Relaxed structures: C6H16ClN

Hydrostatic pressure was applied to C6H16ClN. The atoms and the lattice relaxed at each pressure.

C6H16ClN (P31c), relaxed in r2SCAN+D3(BJ) (doubtful: two programs disagree under rVV10):
{"group": "P31c", "cell": {"a": 8.161, "c": 6.916}, "sites": [["C", "6c", 0.1366, 0.8206, 0.5492], ["C", "6c", 0.1793, 0.476, 0.6598], ["Cl", "2b", "1/3", "2/3", 0.1482], ["H", "2b", "1/3", "2/3", 0.4421], ["H", "6c", 0.0001, 0.6946, 0.0757], ["H", "6c", 0.0452, 0.4721, 0.6387], ["H", "6c", 0.0565, 0.1841, 0.5952], ["H", "6c", 0.1648, 0.8328, 0.3941], ["H", "6c", 0.2005, 0.4695, 0.8148], ["N", "2b", "1/3", "2/3", 0.5942]]}

C6H16ClN (P31c), relaxed in rVV10 (doubtful: two programs disagree under rVV10):
{"group": "P31c", "cell": {"a": 8.154, "c": 6.916}, "sites": [["C", "6c", 0.1341, 0.8213, 0.5488], ["C", "6c", 0.1778, 0.4734, 0.6606], ["Cl", "2b", "1/3", "2/3", 0.145], ["H", "2b", "1/3", "2/3", 0.4417], ["H", "6c", 0.0034, 0.6969, 0.0754], ["H", "6c", 0.0424, 0.4691, 0.6392], ["H", "6c", 0.0554, 0.1794, 0.5952], ["H", "6c", 0.1625, 0.8338, 0.3926], ["H", "6c", 0.1989, 0.4666, 0.8166], ["N", "2b", "1/3", "2/3", 0.595]]}

C6H16ClN (P31c), at 0.5 GPa, relaxed in r2SCAN+D3(BJ):
{"group": "P31c", "cell": {"a": 8.07, "c": 6.828}, "sites": [["C", "6c", 0.1347, 0.8218, 0.5481], ["C", "6c", 0.1778, 0.4738, 0.6613], ["Cl", "2b", "1/3", "2/3", 0.1468], ["H", "2b", "1/3", "2/3", 0.4413], ["H", "6c", 0.0034, 0.6974, 0.0743], ["H", "6c", 0.0422, 0.4699, 0.6403], ["H", "6c", 0.0543, 0.1793, 0.5945], ["H", "6c", 0.1639, 0.8345, 0.3912], ["H", "6c", 0.1992, 0.4665, 0.8181], ["N", "2b", "1/3", "2/3", 0.5955]]}

C6H16ClN (P31c), at 0.5 GPa, relaxed in rVV10:
{"group": "P31c", "cell": {"a": 8.077, "c": 6.835}, "sites": [["C", "6c", 0.1322, 0.8219, 0.548], ["C", "6c", 0.1765, 0.4715, 0.6618], ["Cl", "2b", "1/3", "2/3", 0.1439], ["H", "2b", "1/3", "2/3", 0.4409], ["H", "6c", 0.0065, 0.6994, 0.0749], ["H", "6c", 0.0398, 0.4671, 0.6401], ["H", "6c", 0.0537, 0.1754, 0.5944], ["H", "6c", 0.1609, 0.8343, 0.39], ["H", "6c", 0.1974, 0.4639, 0.8195], ["N", "2b", "1/3", "2/3", 0.5961]]}

C6H16ClN (P31c), at 1 GPa, relaxed in r2SCAN+D3(BJ) (doubtful: two programs disagree under rVV10):
{"group": "P31c", "cell": {"a": 8.0, "c": 6.754}, "sites": [["C", "6c", 0.1335, 0.8229, 0.5471], ["C", "6c", 0.1765, 0.4722, 0.6626], ["Cl", "2b", "1/3", "2/3", 0.1458], ["H", "2b", "1/3", "2/3", 0.4409], ["H", "6c", 0.0057, 0.6995, 0.0731], ["H", "6c", 0.0397, 0.4684, 0.6417], ["H", "6c", 0.0524, 0.1757, 0.5939], ["H", "6c", 0.1637, 0.836, 0.3887], ["H", "6c", 0.198, 0.4639, 0.8209], ["N", "2b", "1/3", "2/3", 0.5967]]}

C6H16ClN (P31c), at 1 GPa, relaxed in rVV10 (doubtful: two programs disagree under rVV10):
{"group": "P31c", "cell": {"a": 8.014, "c": 6.766}, "sites": [["C", "6c", 0.131, 0.8228, 0.547], ["C", "6c", 0.1754, 0.47, 0.6631], ["Cl", "2b", "1/3", "2/3", 0.1432], ["H", "2b", "1/3", "2/3", 0.4406], ["H", "6c", 0.0086, 0.701, 0.0735], ["H", "6c", 0.0376, 0.4656, 0.6415], ["H", "6c", 0.0522, 0.1722, 0.5937], ["H", "6c", 0.1609, 0.8356, 0.3876], ["H", "6c", 0.1964, 0.4614, 0.8222], ["N", "2b", "1/3", "2/3", 0.5973]]}

C6H16ClN (P31c), at 1.5 GPa, relaxed in r2SCAN+D3(BJ):
{"group": "P31c", "cell": {"a": 7.942, "c": 6.689}, "sites": [["C", "6c", 0.1323, 0.8235, 0.5461], ["C", "6c", 0.1756, 0.4707, 0.6638], ["Cl", "2b", "1/3", "2/3", 0.1451], ["H", "2b", "1/3", "2/3", 0.4406], ["H", "6c", 0.0078, 0.7008, 0.0715], ["H", "6c", 0.0378, 0.4668, 0.6432], ["H", "6c", 0.0514, 0.1727, 0.5932], ["H", "6c", 0.1629, 0.3264, 0.3864], ["H", "6c", 0.1973, 0.4615, 0.8234], ["N", "2b", "1/3", "2/3", 0.5979]]}

C6H16ClN (P31c), at 1.5 GPa, relaxed in rVV10:
{"group": "P31c", "cell": {"a": 7.961, "c": 6.704}, "sites": [["C", "6c", 0.1298, 0.823, 0.546], ["C", "6c", 0.1747, 0.4686, 0.6643], ["Cl", "2b", "1/3", "2/3", 0.1427], ["H", "2b", "1/3", "2/3", 0.4405], ["H", "6c", 0.0106, 0.702, 0.0719], ["H", "6c", 0.0359, 0.464, 0.6431], ["H", "6c", 0.0516, 0.1695, 0.593], ["H", "6c", 0.1607, 0.8365, 0.3854], ["H", "6c", 0.1959, 0.4591, 0.8247], ["N", "2b", "1/3", "2/3", 0.5986]]}

C6H16ClN (P31c), at 2 GPa, relaxed in r2SCAN+D3(BJ):
{"group": "P31c", "cell": {"a": 7.894, "c": 6.631}, "sites": [["C", "6c", 0.1315, 0.8241, 0.5452], ["C", "6c", 0.1748, 0.4695, 0.665], ["Cl", "2b", "1/3", "2/3", 0.1446], ["H", "2b", "1/3", "2/3", 0.4404], ["H", "6c", 0.0094, 0.702, 0.0702], ["H", "6c", 0.0361, 0.4657, 0.6446], ["H", "6c", 0.0503, 0.1702, 0.5926], ["H", "6c", 0.1618, 0.3255, 0.3843], ["H", "6c", 0.1964, 0.4594, 0.8258], ["N", "2b", "1/3", "2/3", 0.5991]]}

C6H16ClN (P31c), at 2 GPa, relaxed in rVV10:
{"group": "P31c", "cell": {"a": 7.916, "c": 6.649}, "sites": [["C", "6c", 0.1291, 0.8236, 0.5452], ["C", "6c", 0.1739, 0.4675, 0.6654], ["Cl", "2b", "1/3", "2/3", 0.1424], ["H", "2b", "1/3", "2/3", 0.4404], ["H", "6c", 0.012, 0.7031, 0.0707], ["H", "6c", 0.0344, 0.463, 0.6443], ["H", "6c", 0.0506, 0.1674, 0.5923], ["H", "6c", 0.1609, 0.8374, 0.3834], ["H", "6c", 0.1951, 0.4571, 0.8269], ["N", "2b", "1/3", "2/3", 0.5998]]}
